Relaxed structures: Rb2NbF6

In Rb2NbF6, one F atom in 18 was replaced by O or Cl. All runs used one cell of 27 atoms, in which the atoms and the lattice relaxed.

Rb2NbF6 (P-3m1), relaxed in r2SCAN:
{"group": "P-3m1", "cell": {"a": 6.166, "c": 4.562}, "sites": [["F", "6i", 0.16, 0.3201, 0.7788], ["Nb", "1a", 0, 0, 0], ["Rb", "2d", "1/3", "2/3", 0.2948]]}

Rb2NbF6 (P-3m1), relaxed in PBEsol:
{"group": "P-3m1", "cell": {"a": 6.066, "c": 4.739}, "sites": [["F", "6i", 0.1585, 0.3171, 0.774], ["Nb", "1a", 0, 0, 0], ["Rb", "2d", "1/3", "2/3", 0.2975]]}

Rb2NbF6 (P-3m1), relaxed in r2SCAN+rVV10:
{"group": "P-3m1", "cell": {"a": 6.086, "c": 4.534}, "sites": [["F", "6i", 0.1612, 0.3224, 0.7747], ["Nb", "1a", 0, 0, 0], ["Rb", "2d", "1/3", "2/3", 0.2923]]}

Rb2NbF6 (P-3m1), relaxed in HSE06:
{"group": "P-3m1", "cell": {"a": 6.272, "c": 4.6}, "sites": [["F", "6i", 0.1574, 0.3147, 0.7838], ["Nb", "1a", 0, 0, 0], ["Rb", "2d", "1/3", "2/3", 0.2994]]}

Rb2NbF6 (P-3m1), relaxed in HSEsol:
{"group": "P-3m1", "cell": {"a": 6.19, "c": 4.452}, "sites": [["F", "6i", 0.1592, 0.3184, 0.781], ["Nb", "1a", 0, 0, 0], ["Rb", "2d", "1/3", "2/3", 0.2952]]}

O substituting for F in Rb2NbF6 (P-3m1), 1 in 18, relaxed in r2SCAN (doubtful: the cells may differ in a second way, such as a distortion that only some of them made, so their differences needn't come from the stated change):
27
Lattice="6.281 0.0169 4.5102 -3.1384 5.3573 4.5264 -3.166 -5.3709 4.5242" pbc="T T T"
F 0.004 -1.614 3.414
F -1.436 0.801 3.417
O 1.366 0.839 3.508
Nb 0.082 0.067 4.415
F -3.142 -3.824 5.038
F 4.883 -0.706 5.036
F -1.75 4.449 5.02
F -1.464 -0.833 5.503
F 1.307 -0.857 5.634
F -0.135 1.562 5.658
Rb 3.387 1.622 5.658
Rb -3.044 1.973 5.738
Rb -0.348 -3.542 5.76
F 1.565 -4.391 7.652
Rb -2.808 -1.657 7.797
F -4.616 0.856 7.784
Rb -0.069 3.339 7.834
F 3.005 3.458 7.759
Rb 2.938 -1.56 7.877
F -0.024 -1.51 8.486
F 1.382 0.74 8.542
F -1.417 0.913 8.611
Nb -0.038 0.035 9.772
F -1.65 -0.955 10.315
F 1.536 -1.018 10.402
F 0.147 1.899 10.368
Nb 0.013 -0.039 12.854

O substituting for F in Rb2NbF6 (P-3m1), 1 in 18, relaxed in PBEsol (doubtful: it relaxed to a cell whose proportions differ from the given one's by over 8%):
27
Lattice="6.0627 0.0147 4.7883 -3.0147 5.2295 4.7832 -3.0366 -5.2381 4.7784" pbc="T T T"
F 0.002 -1.645 3.696
F -1.431 0.824 3.696
O 1.388 0.812 3.728
Nb 0.109 0.066 4.685
F -3.052 -3.598 5.82
F -1.428 -0.819 5.806
F 4.63 -0.817 5.841
F -1.589 4.37 5.827
F 1.361 -0.847 5.915
F -0.062 1.603 5.92
Rb -0.045 -3.411 6.246
Rb -2.962 1.687 6.202
Rb 3.031 1.733 6.204
Rb -2.972 -1.739 8.061
Rb 0 3.509 8.114
Rb 3.082 -1.706 8.189
F 1.614 -4.41 8.459
F 0.014 -1.628 8.532
F -4.61 0.8 8.467
F -1.432 0.844 8.537
F 1.431 0.842 8.522
F 3.041 3.572 8.467
Nb 0.002 0.022 9.607
F -1.424 -0.822 10.675
F 1.431 -0.814 10.679
F 0.012 1.67 10.683
Nb 0.017 -0.014 14.322

O substituting for F in Rb2NbF6 (P-3m1), 1 in 18, relaxed in r2SCAN+rVV10 (doubtful: the cells may differ in a second way, such as a distortion that only some of them made, so their differences needn't come from the stated change):
27
Lattice="6.2209 0.017 4.406 -3.1079 5.3083 4.4215 -3.1356 -5.3219 4.4193" pbc="T T T"
F -0.071 -1.613 3.314
F -1.407 0.863 3.327
O 1.395 0.783 3.39
Nb 0.087 0.064 4.305
F -3.123 -3.77 4.991
F 4.814 -0.702 4.994
F -1.727 4.404 4.984
F -1.477 -0.771 5.408
F 1.292 -0.901 5.508
F -0.055 1.572 5.54
Rb 3.283 1.619 5.541
Rb -0.312 -3.463 5.638
Rb -2.978 1.896 5.626
F 1.532 -4.355 7.491
Rb -2.825 -1.704 7.612
F -4.563 0.855 7.636
Rb -0.095 3.364 7.642
F 2.973 3.414 7.615
Rb 2.966 -1.536 7.671
F -0.019 -1.516 8.218
F 1.389 0.736 8.271
F -1.422 0.901 8.344
Nb -0.033 0.033 9.499
F -1.633 -0.967 10.053
F 1.537 -1.012 10.135
F 0.151 1.892 10.098
Nb 0.007 -0.038 12.605

Cl substituting for F in Rb2NbF6 (P-3m1), 1 in 18, relaxed in r2SCAN:
27
Lattice="6.1633 0.0165 4.7085 -3.1366 5.2795 4.7961 -3.2247 -5.3971 4.8714" pbc="T T T"
Cl 1.614 0.996 3.654
F -0.148 -1.702 3.787
F -1.636 0.721 3.859
Nb -0.162 -0.076 4.934
F 4.647 -0.808 5.715
F -1.76 4.426 5.849
F -3.384 -3.683 5.868
F 1.285 -0.976 5.943
Rb 0.04 -3.567 6.021
F -1.623 -0.998 5.963
F -0.283 1.577 5.994
Rb -3.235 1.735 6.268
Rb 3.131 1.77 6.355
Rb 0.005 3.444 8.093
Rb 3.017 -1.811 8.155
Rb -3.3 -1.722 8.159
F 1.622 -4.604 8.353
F 3.042 3.62 8.436
F 0.041 -1.692 8.469
F -1.576 0.779 8.51
F 1.371 0.829 8.519
F -4.856 0.762 8.658
Nb -0.096 -0.081 9.533
Nb 2.929 -5.364 9.573
F -1.567 -0.983 10.54
F 1.361 -0.853 10.642
F -0.116 1.564 10.615

Cl substituting for F in Rb2NbF6 (P-3m1), 1 in 18, relaxed in PBEsol:
27
Lattice="6.0826 0.0016 4.7858 -3.1223 5.2203 4.8934 -3.2149 -5.3762 5.0107" pbc="T T T"
Cl 1.578 0.957 3.734
F -0.188 -1.73 3.87
F -1.636 0.673 3.9
Nb -0.189 -0.101 5.007
F 4.598 -0.831 5.767
F -3.335 -3.727 6.045
F -1.657 -0.986 6.05
F -1.746 4.356 5.971
F 1.23 -0.941 6.092
F -0.269 1.513 6.132
Rb -0.015 -3.549 6.199
Rb -3.197 1.717 6.417
Rb 3.063 1.698 6.463
Rb -0.037 3.39 8.219
Rb 2.896 -1.859 8.345
Rb -3.234 -1.724 8.317
F 1.561 -4.578 8.547
F 3.006 3.568 8.549
F -0.044 -1.665 8.64
F -1.582 0.761 8.724
F 1.307 0.804 8.752
F -4.833 0.686 8.872
Nb -0.135 -0.09 9.786
F -1.58 -0.984 10.804
F 1.28 -0.904 10.899
F -0.154 1.539 10.905
Nb -0.252 -0.156 14.655

Cl substituting for F in Rb2NbF6 (P-3m1), 1 in 18, relaxed in r2SCAN+rVV10:
27
Lattice="6.1015 0.0085 4.653 -3.1056 5.223 4.7314 -3.1733 -5.3205 4.7979" pbc="T T T"
Cl 1.602 0.984 3.568
F -0.144 -1.687 3.71
F -1.628 0.74 3.797
Nb -0.153 -0.067 4.86
F 4.596 -0.801 5.684
F -3.32 -3.608 5.804
F -1.711 4.361 5.774
Rb 0.07 -3.515 5.923
F -1.613 -0.983 5.891
F 1.31 -0.948 5.869
F -0.237 1.579 5.928
Rb -3.192 1.719 6.172
Rb 3.089 1.748 6.248
Rb 2.992 -1.79 8.041
Rb 0.006 3.41 8.011
Rb -3.266 -1.702 8.08
F 1.598 -4.525 8.243
F 0.043 -1.694 8.336
F 2.994 3.569 8.325
F -1.554 0.774 8.371
F 1.384 0.812 8.388
F -4.788 0.779 8.511
Nb -0.083 -0.081 9.405
Nb 2.92 -5.29 9.454
F -1.551 -0.967 10.424
F 1.355 -0.86 10.522
F -0.096 1.574 10.481
